Relaxed structures: Ba2YCu3O8

The amount of S in Ba2YCu3O8 was varied, by putting it in place of one O atom (site 1 of 3) in cells of 28 and 14 atoms. In each cell the atoms and the lattice relaxed.

S substituting for O (site 1 of 3) in Ba2YCu3O8 (P4/mmm), 6.25% S, relaxed in r2SCAN (VASP):
28
Lattice="0 -3.9231 3.9408 0 3.9231 3.9408 -11.7105 0 -3.9408" pbc="T T T"
O -11.659 0 -1.97
O -7.308 0 -1.97
O -11.669 -1.962 0
O -7.327 -1.962 0
Cu -11.669 0 -0.01
O -9.719 0 -0.012
Cu -7.716 0 -0.04
O -11.669 1.962 0
O -7.327 1.962 0
O -1.938 0 0.057
Cu -3.955 0 0.163
Ba -1.845 -1.965 1.97
Ba -9.751 -1.95 1.97
Y -6.029 -1.84 1.97
O -11.678 0 1.97
O -7.404 0 1.97
O -4.58 0 1.97
Y -6.029 1.84 1.97
Ba -9.751 1.95 1.97
Ba -1.845 1.965 1.97
Cu -3.955 0 3.778
O -4.471 -1.962 3.941
O -1.938 0 3.884
O -4.471 1.962 3.941
Cu -11.669 0 3.951
O -9.719 0 3.953
Cu -7.716 0 3.98
S -4.275 0 5.911

S substituting for O (site 1 of 3) in Ba2YCu3O8 (P4/mmm), 6.25% S, relaxed in PBEsol (VASP):
28
Lattice="0 -3.9004 3.9153 0 3.9004 3.9153 -11.63 0 -3.9153" pbc="T T T"
O -11.584 0 -1.958
O -7.231 0 -1.958
O -11.589 -1.95 0
O -7.276 -1.95 0
Cu -11.591 0 -0.01
O -9.645 0 -0.018
Cu -7.67 0 -0.042
O -11.589 1.95 0
O -7.276 1.95 0
O -1.932 0 0.058
Cu -3.916 0 0.17
Ba -1.824 -1.96 1.958
Ba -9.692 -1.936 1.958
Y -5.994 -1.826 1.958
O -11.593 0 1.958
O -7.365 0 1.958
O -4.567 0 1.958
Y -5.994 1.826 1.958
Ba -9.692 1.936 1.958
Ba -1.824 1.96 1.958
Cu -3.916 0 3.746
O -4.438 -1.95 3.915
Cu -11.591 0 3.925
O -9.645 0 3.933
O -1.932 0 3.857
O -4.438 1.95 3.915
Cu -7.67 0 3.957
S -4.237 0 5.873

S substituting for O (site 1 of 3) in Ba2YCu3O8 (P4/mmm), 12.5% S, relaxed in r2SCAN (VASP):
14
Lattice="0.3285 0 -3.9218 0 -3.9612 0 -11.9353 0 0.9804" pbc="T T T"
O -9.554 -3.953 -2.825
Cu -7.584 -3.953 -2.665
O -7.335 -1.973 -2.643
S -4.937 -3.953 -2.442
Ba -1.691 -1.973 -2.173
O -11.718 -3.953 -1.032
Ba -9.823 -1.973 -0.872
O -7.449 -3.953 -0.679
Y -6.211 -1.973 -0.574
Cu -3.797 -3.953 -0.371
O -3.958 -1.973 -0.385
O -1.913 -3.953 -0.215
Cu -11.845 -3.953 0.933
O -11.869 -1.973 0.929

S substituting for O (site 1 of 3) in Ba2YCu3O8 (P4/mmm), 12.5% S, relaxed in PBEsol (VASP):
14
Lattice="0.3262 0 -3.8903 0 -3.9466 0 -11.8404 0 0.9735" pbc="T T T"
O -9.468 -3.939 -2.801
Cu -7.514 -3.939 -2.638
O -7.271 -1.965 -2.618
S -4.908 -3.939 -2.425
Ba -1.675 -1.965 -2.155
O -11.627 -3.939 -1.023
Ba -9.75 -1.965 -0.866
O -7.373 -3.939 -0.668
Y -6.162 -1.965 -0.567
Cu -3.78 -3.939 -0.377
O -3.933 -1.965 -0.383
O -1.904 -3.939 -0.214
Cu -11.75 -3.939 0.926
O -11.776 -1.965 0.923
